Relaxed structures: Zn3SSe2

In Zn3SSe2, one S atom in 4 was replaced by P, Cl or As. All runs used one cell of 24 atoms, in which the atoms and the lattice relaxed.

Zn3SSe2 (P3m1), relaxed in r2SCAN (VASP):
{"group": "P3m1", "cell": {"a": 3.942, "c": 9.652}, "sites": [["S", "1a", 0, 0, 0.749], ["Se", "1b", "1/3", "2/3", 0.4217], ["Se", "1c", "2/3", "1/3", 0.0796], ["Zn", "1a", 0, 0, 0.9905], ["Zn", "1b", "1/3", "2/3", 0.6762], ["Zn", "1c", "2/3", "1/3", 0.333]]}

P substituting for S in Zn3SSe2 (P3m1), 1 in 4, spin-polarized, relaxed in r2SCAN (VASP):
{"group": "P3m1", "cell": {"a": 7.888, "c": 9.645}, "sites": [["P", "1a", 0, 0, 0.2526], ["S", "3d", 0.0007, 0.5004, 0.2523], ["Se", "1b", "1/3", "2/3", 0.9225], ["Se", "1c", "2/3", "1/3", 0.5779], ["Se", "3d", 0.1673, 0.3345, 0.5789], ["Se", "3d", 0.3332, 0.1666, 0.9196], ["Zn", "1a", 0, 0, 0.0124], ["Zn", "1b", "1/3", "2/3", 0.6691], ["Zn", "1c", "2/3", "1/3", 0.322], ["Zn", "3d", 0.1632, 0.3264, 0.3201], ["Zn", "3d", 0.3328, 0.1664, 0.6655], ["Zn", "3d", 0.5005, 0.0009, 0.0114]]}

P substituting for S in Zn3SSe2 (P3m1), 1 in 4, spin-polarized, relaxed in PBEsol (VASP):
{"group": "P3m1", "cell": {"a": 7.854, "c": 9.581}, "sites": [["P", "1a", 0, 0, 0.2531], ["S", "3d", 0.0008, 0.5004, 0.2532], ["Se", "1b", "1/3", "2/3", 0.9229], ["Se", "1c", "2/3", "1/3", 0.578], ["Se", "3d", 0.1673, 0.3346, 0.5784], ["Se", "3d", 0.3332, 0.1666, 0.92], ["Zn", "1a", 0, 0, 0.0121], ["Zn", "1b", "1/3", "2/3", 0.6692], ["Zn", "1c", "2/3", "1/3", 0.3216], ["Zn", "3d", 0.1632, 0.3263, 0.3187], ["Zn", "3d", 0.3325, 0.1662, 0.6654], ["Zn", "3d", 0.5005, 0.0011, 0.0121]]}

Cl substituting for S in Zn3SSe2 (P3m1), 1 in 4, relaxed in r2SCAN (VASP):
{"group": "P3m1", "cell": {"a": 7.974, "c": 9.714}, "sites": [["Cl", "1a", 0, 0, 0.2467], ["S", "3d", 0.5012, 0.0023, 0.2508], ["Se", "1b", "1/3", "2/3", 0.9221], ["Se", "1c", "2/3", "1/3", 0.5793], ["Se", "3d", 0.1665, 0.3331, 0.5802], ["Se", "3d", 0.3367, 0.1683, 0.9206], ["Zn", "1a", 0, 0, 0.9876], ["Zn", "1b", "1/3", "2/3", 0.6683], ["Zn", "1c", "2/3", "1/3", 0.3262], ["Zn", "3d", 0.0022, 0.5011, 0.0099], ["Zn", "3d", 0.1797, 0.3595, 0.3289], ["Zn", "3d", 0.3347, 0.1673, 0.6662]]}

Cl substituting for S in Zn3SSe2 (P3m1), 1 in 4, relaxed in PBEsol (VASP):
{"group": "P3m1", "cell": {"a": 7.934, "c": 9.667}, "sites": [["Cl", "1a", 0, 0, 0.2484], ["S", "3d", 0.5012, 0.0025, 0.2506], ["Se", "1b", "1/3", "2/3", 0.9211], ["Se", "1c", "2/3", "1/3", 0.5791], ["Se", "3d", 0.1663, 0.3327, 0.5801], ["Se", "3d", 0.3367, 0.1683, 0.9208], ["Zn", "1a", 0, 0, 0.9902], ["Zn", "1b", "1/3", "2/3", 0.6675], ["Zn", "1c", "2/3", "1/3", 0.3259], ["Zn", "3d", 0.0026, 0.5013, 0.0095], ["Zn", "3d", 0.1794, 0.3589, 0.3284], ["Zn", "3d", 0.3351, 0.1676, 0.6665]]}

As substituting for S in Zn3SSe2 (P3m1), 1 in 4, spin-polarized, relaxed in r2SCAN (VASP):
{"group": "P3m1", "cell": {"a": 7.918, "c": 9.672}, "sites": [["As", "1a", 0, 0, 0.2521], ["S", "3d", 0.5, 0, 0.252], ["Se", "1b", "1/3", "2/3", 0.9243], ["Se", "1c", "2/3", "1/3", 0.5771], ["Se", "3d", 0.1677, 0.3355, 0.5804], ["Se", "3d", 0.3352, 0.1676, 0.9185], ["Zn", "1a", 0, 0, 0.0031], ["Zn", "1b", "1/3", "2/3", 0.6718], ["Zn", "1c", "2/3", "1/3", 0.3227], ["Zn", "3d", 0.1679, 0.3358, 0.3228], ["Zn", "3d", 0.3335, 0.1668, 0.6647], ["Zn", "3d", 0.5004, 0.0007, 0.0112]]}

As substituting for S in Zn3SSe2 (P3m1), 1 in 4, spin-polarized, relaxed in PBEsol (VASP):
{"group": "P3m1", "cell": {"a": 7.877, "c": 9.623}, "sites": [["As", "1a", 0, 0, 0.2523], ["S", "3d", 0.5, 0, 0.2523], ["Se", "1b", "1/3", "2/3", 0.9247], ["Se", "1c", "2/3", "1/3", 0.5766], ["Se", "3d", 0.1679, 0.3357, 0.5801], ["Se", "3d", 0.3354, 0.1677, 0.9183], ["Zn", "1a", 0, 0, 0.0031], ["Zn", "1b", "1/3", "2/3", 0.6724], ["Zn", "1c", "2/3", "1/3", 0.3222], ["Zn", "3d", 0.1682, 0.3365, 0.3227], ["Zn", "3d", 0.3336, 0.1668, 0.6646], ["Zn", "3d", 0.5005, 0.001, 0.0115]]}
